Computed properties of BaSrFeH6 (F-43m)

This crystal was derived from BaCaFeH6 (F-43m; itself made from Ca2RuH6 by substitution) by replacing Ca by Sr.

Method
We optimised the atoms and lattice with plane-wave PBEsol in VASP, keeping the symmetry. We then ran the hybrid HSE06 (Quantum ESPRESSO) on the result. For comparison we relaxed it with the machine-learned potential SevenNet-0 and LDA (GPAW).

Computing times, on virtual CPUs of a shared server
Method | k-points | One run
PBEsol (VASP) | 6×6×6 | not given
LDA (GPAW) | 6×6×6 | 71 s on 2 CPUs
HSE06 (Quantum ESPRESSO) | 3×3×3 | not given
SevenNet-0 | n/a | under 1 s on 1 CPU
One run is the wall time to compute the 9-atom cell from scratch, at fixed geometry with those k-points, plus any analysis of its bands, orbitals and charges, which differs between methods.

The HSE06 k-mesh misses a band edge, which was reached by a step of 0.38 eV along the PBEsol bands. The properties listed below are for a state with no moment on Fe.

Structure
The crystal is cubic (F-43m). Its primitive cell in extended XYZ format, in Å:
9
Lattice="0 3.7971 3.7971 3.7971 0 3.7971 3.7971 3.7971 0" pbc="T T T"
H 3.797 1.61 3.797
H 3.797 3.797 1.61
H 1.61 3.797 3.797
H 3.797 5.984 3.797
H 3.797 3.797 5.984
H 5.984 3.797 3.797
Sr 1.899 1.899 1.899
Fe 0 0 0
Ba 5.696 5.696 5.696

Fe has 6 H at 1.61 Å.

Properties
Property | Method and value
Band gap (eV) | PBEsol gives 1.03, HSE06 gives 3.11, LDA gives 0.99
Formation energy (eV/atom) | PBEsol gives −0.533, SevenNet-0 gives −0.529, LDA gives −0.653
Volume per atom (Å³) | PBEsol gives 12.17, SevenNet-0 gives 12.99, LDA gives 11.78
Bulk modulus (GPa) | SevenNet-0 gives 34
Harmonic-mean electron mass (m_e) | LDA gives 1.398
Harmonic-mean hole mass (m_e) | LDA gives 6.34

In PBEsol the gap is indirect; the valence edge is mainly Fe d.

Stability
At 0 K, PBEsol finds no imaginary vibration at the zone centre.